Relaxed structures: B2PSb

In B2PSb, every P atom was replaced by N or As. Each began in the structure of B2PSb, and the atoms and the lattice relaxed within its symmetry.

B2PSb (R3m), relaxed in r2SCAN (our DFT code):
{"group": "R3m", "cell": {"a": 3.474, "c": 34.071}, "sites": [["B", "3a", 0, 0, 0.2501], ["B", "3a", 0, 0, 0.5083], ["B", "3a", 0, 0, 0.7507], ["B", "3a", 0, 0, 0.9921], ["P", "3a", 0, 0, 0.3077], ["P", "3a", 0, 0, 0.565], ["Sb", "3a", 0, 0, 0.0594], ["Sb", "3a", 0, 0, 0.8166]]}

B2PSb (R3m), relaxed in PBEsol (our DFT code):
{"group": "R3m", "cell": {"a": 3.456, "c": 33.933}, "sites": [["B", "3a", 0, 0, 0.25], ["B", "3a", 0, 0, 0.5085], ["B", "3a", 0, 0, 0.7508], ["B", "3a", 0, 0, 0.9919], ["P", "3a", 0, 0, 0.3078], ["P", "3a", 0, 0, 0.5653], ["Sb", "3a", 0, 0, 0.0592], ["Sb", "3a", 0, 0, 0.8166]]}

B2PSb (R3m), relaxed in SG4 (VASP):
{"group": "R3m", "cell": {"a": 3.448, "c": 33.895}, "sites": [["B", "3a", 0, 0, 0.25], ["B", "3a", 0, 0, 0.5088], ["B", "3a", 0, 0, 0.7508], ["B", "3a", 0, 0, 0.9917], ["P", "3a", 0, 0, 0.3077], ["P", "3a", 0, 0, 0.5654], ["Sb", "3a", 0, 0, 0.059], ["Sb", "3a", 0, 0, 0.8166]]}

B2PSb (R3m), relaxed in HSE06 (our DFT code):
{"group": "R3m", "cell": {"a": 3.46, "c": 33.947}, "sites": [["B", "3a", 0, 0, 0.25], ["B", "3a", 0, 0, 0.5083], ["B", "3a", 0, 0, 0.7507], ["B", "3a", 0, 0, 0.9921], ["P", "3a", 0, 0, 0.3078], ["P", "3a", 0, 0, 0.5651], ["Sb", "3a", 0, 0, 0.0594], ["Sb", "3a", 0, 0, 0.8166]]}

B2NSb (R3m), unstable to distortion according to a learned potential, relaxed in r2SCAN (our DFT code):
{"group": "R3m", "cell": {"a": 3.282, "c": 31.346}, "sites": [["B", "3a", 0, 0, 0.2531], ["B", "3a", 0, 0, 0.5208], ["B", "3a", 0, 0, 0.7505], ["B", "3a", 0, 0, 0.9817], ["N", "3a", 0, 0, 0.3002], ["N", "3a", 0, 0, 0.5689], ["Sb", "3a", 0, 0, 0.0539], ["Sb", "3a", 0, 0, 0.8209]]}

B2NSb (R3m), unstable to distortion according to a learned potential, relaxed in HSE06 (our DFT code):
{"group": "R3m", "cell": {"a": 3.249, "c": 31.247}, "sites": [["B", "3a", 0, 0, 0.0182], ["B", "3a", 0, 0, 0.2493], ["B", "3a", 0, 0, 0.4796], ["B", "3a", 0, 0, 0.7472], ["N", "3a", 0, 0, 0.4309], ["N", "3a", 0, 0, 0.6998], ["Sb", "3a", 0, 0, 0.1789], ["Sb", "3a", 0, 0, 0.946]]}

B2AsSb (R3m), relaxed in r2SCAN (our DFT code):
{"group": "R3m", "cell": {"a": 3.556, "c": 34.836}, "sites": [["As", "3a", 0, 0, 0.3095], ["As", "3a", 0, 0, 0.5642], ["B", "3a", 0, 0, 0.25], ["B", "3a", 0, 0, 0.5051], ["B", "3a", 0, 0, 0.7504], ["B", "3a", 0, 0, 0.9951], ["Sb", "3a", 0, 0, 0.0606], ["Sb", "3a", 0, 0, 0.8152]]}

B2AsSb (R3m), relaxed in PBEsol (our DFT code):
{"group": "R3m", "cell": {"a": 3.54, "c": 34.693}, "sites": [["As", "3a", 0, 0, 0.4357], ["As", "3a", 0, 0, 0.6905], ["B", "3a", 0, 0, 0.005], ["B", "3a", 0, 0, 0.2496], ["B", "3a", 0, 0, 0.4948], ["B", "3a", 0, 0, 0.7501], ["Sb", "3a", 0, 0, 0.1849], ["Sb", "3a", 0, 0, 0.9395]]}

B2AsSb (R3m), relaxed in SG4 (VASP):
{"group": "R3m", "cell": {"a": 3.536, "c": 34.667}, "sites": [["As", "3a", 0, 0, 0.4356], ["As", "3a", 0, 0, 0.6905], ["B", "3a", 0, 0, 0.0051], ["B", "3a", 0, 0, 0.2495], ["B", "3a", 0, 0, 0.4947], ["B", "3a", 0, 0, 0.7501], ["Sb", "3a", 0, 0, 0.1848], ["Sb", "3a", 0, 0, 0.9396]]}

B2AsSb (R3m), relaxed in HSE06 (our DFT code):
{"group": "R3m", "cell": {"a": 3.543, "c": 34.715}, "sites": [["As", "3a", 0, 0, 0.4358], ["As", "3a", 0, 0, 0.6905], ["B", "3a", 0, 0, 0.0049], ["B", "3a", 0, 0, 0.2496], ["B", "3a", 0, 0, 0.4949], ["B", "3a", 0, 0, 0.7501], ["Sb", "3a", 0, 0, 0.1849], ["Sb", "3a", 0, 0, 0.9394]]}

B2AsSb (R3m), held on the lattice of B2PSb, relaxed in r2SCAN (our DFT code):
{"group": "R3m", "cell": {"a": 3.474, "c": 34.071}, "sites": [["As", "3a", 0, 0, 0.3096], ["As", "3a", 0, 0, 0.5644], ["B", "3a", 0, 0, 0.2499], ["B", "3a", 0, 0, 0.5053], ["B", "3a", 0, 0, 0.7505], ["B", "3a", 0, 0, 0.9949], ["Sb", "3a", 0, 0, 0.0604], ["Sb", "3a", 0, 0, 0.8151]]}

B2AsSb (R3m), held on the lattice of B2PSb, relaxed in PBEsol (our DFT code):
{"group": "R3m", "cell": {"a": 3.456, "c": 33.933}, "sites": [["As", "3a", 0, 0, 0.4355], ["As", "3a", 0, 0, 0.6904], ["B", "3a", 0, 0, 0.0052], ["B", "3a", 0, 0, 0.2495], ["B", "3a", 0, 0, 0.4946], ["B", "3a", 0, 0, 0.7501], ["Sb", "3a", 0, 0, 0.185], ["Sb", "3a", 0, 0, 0.9398]]}

B2AsSb (R3m), held on the lattice of B2PSb, relaxed in HSE06 (our DFT code):
{"group": "R3m", "cell": {"a": 3.46, "c": 33.948}, "sites": [["As", "3a", 0, 0, 0.4356], ["As", "3a", 0, 0, 0.6904], ["B", "3a", 0, 0, 0.0051], ["B", "3a", 0, 0, 0.2495], ["B", "3a", 0, 0, 0.4947], ["B", "3a", 0, 0, 0.7501], ["Sb", "3a", 0, 0, 0.185], ["Sb", "3a", 0, 0, 0.9397]]}
